Relaxed structures: Ru7Rh

Shear strain was applied to Ru7Rh between [001] and [100]. The strain is the decrease of the right angle between them, in hundredths of a radian. Indices refer to the conventional cell of the ordered crystal (Amm2). On the hexagonal axes of the simpler crystal in which Ru and Rh aren't told apart, [001] is of the type <10-10> and [100] is of the type <11-20>. Only the atoms relaxed in the strained cells.

Ru7Rh (Amm2), relaxed in r2SCAN (VASP):
{"group": "Amm2", "cell": {"a": 2.707, "b": 8.549, "c": 9.382}, "sites": [["Rh", "2b", 0.5, 0, 0.9586], ["Ru", "2a", 0, 0, 0.2086], ["Ru", "2a", 0, 0, 0.7073], ["Ru", "2b", 0.5, 0, 0.4587], ["Ru", "4d", 0, 0.2474, 0.5418], ["Ru", "4e", 0.5, 0.2484, 0.2916]]}

Ru7Rh (Amm2), +1.2% shear strain between [001] and [100], relaxed in r2SCAN (VASP):
{"group": "Cm", "cell": {"a": 9.383, "b": 8.549, "c": 2.707, "beta": 90.69}, "sites": [["Rh", "2a", 0.0414, 0, 0.5012], ["Ru", "2a", 0.0413, 0.5, 0.5013], ["Ru", "2a", 0.2914, 0.5, 0.0012], ["Ru", "2a", 0.2927, 0, 0.0001], ["Ru", "4b", 0.2084, 0.2516, 0.4988], ["Ru", "4b", 0.4582, 0.2473, 0.9992]]}

Ru7Rh (Amm2), +1.2% shear strain between [001] and [100], relaxed in PBEsol (VASP):
{"group": "Cm", "cell": {"a": 9.324, "b": 8.504, "c": 2.69, "beta": 90.69}, "sites": [["Rh", "2a", 0.0415, 0, 0.5012], ["Ru", "2a", 0.0413, 0.5, 0.5013], ["Ru", "2a", 0.2914, 0.5, 0.0013], ["Ru", "2a", 0.2927, 0, 0.0002], ["Ru", "4b", 0.2084, 0.2514, 0.4988], ["Ru", "4b", 0.4582, 0.2476, 0.9992]]}

Ru7Rh (Amm2), +2.4% shear strain between [001] and [100], relaxed in r2SCAN (VASP):
{"group": "Cm", "cell": {"a": 9.383, "b": 8.549, "c": 2.707, "beta": 91.38}, "sites": [["Rh", "2a", 0.0414, 0, 0.5025], ["Ru", "2a", 0.0413, 0.5, 0.5026], ["Ru", "2a", 0.2914, 0.5, 0.0024], ["Ru", "2a", 0.2927, 0, 0.0001], ["Ru", "4b", 0.2084, 0.2516, 0.4977], ["Ru", "4b", 0.4582, 0.2473, 0.9985]]}

Ru7Rh (Amm2), +2.4% shear strain between [001] and [100], relaxed in PBEsol (VASP):
{"group": "Cm", "cell": {"a": 9.324, "b": 8.504, "c": 2.691, "beta": 91.38}, "sites": [["Rh", "2a", 0.0415, 0, 0.5024], ["Ru", "2a", 0.0413, 0.5, 0.5025], ["Ru", "2a", 0.2914, 0.5, 0.0024], ["Ru", "2a", 0.2927, 0, 0.0003], ["Ru", "4b", 0.2084, 0.2514, 0.4977], ["Ru", "4b", 0.4582, 0.2476, 0.9985]]}

Ru7Rh (Amm2), +3.6% shear strain between [001] and [100], relaxed in r2SCAN (VASP):
{"group": "Cm", "cell": {"a": 9.384, "b": 8.549, "c": 2.707, "beta": 92.06}, "sites": [["Rh", "2a", 0.0414, 0, 0.5036], ["Ru", "2a", 0.0413, 0.5, 0.5037], ["Ru", "2a", 0.2914, 0.5, 0.0035], ["Ru", "2a", 0.2928, 0, 0], ["Ru", "4b", 0.2084, 0.2515, 0.4966], ["Ru", "4b", 0.4582, 0.2473, 0.9979]]}

Ru7Rh (Amm2), +3.6% shear strain between [001] and [100], relaxed in PBEsol (VASP):
{"group": "Cm", "cell": {"a": 9.325, "b": 8.504, "c": 2.691, "beta": 92.06}, "sites": [["Rh", "2a", 0.0415, 0, 0.5035], ["Ru", "2a", 0.0413, 0.5, 0.5037], ["Ru", "2a", 0.2913, 0.5, 0.0036], ["Ru", "2a", 0.2927, 0, 0.0003], ["Ru", "4b", 0.2084, 0.2514, 0.4967], ["Ru", "4b", 0.4582, 0.2476, 0.9977]]}
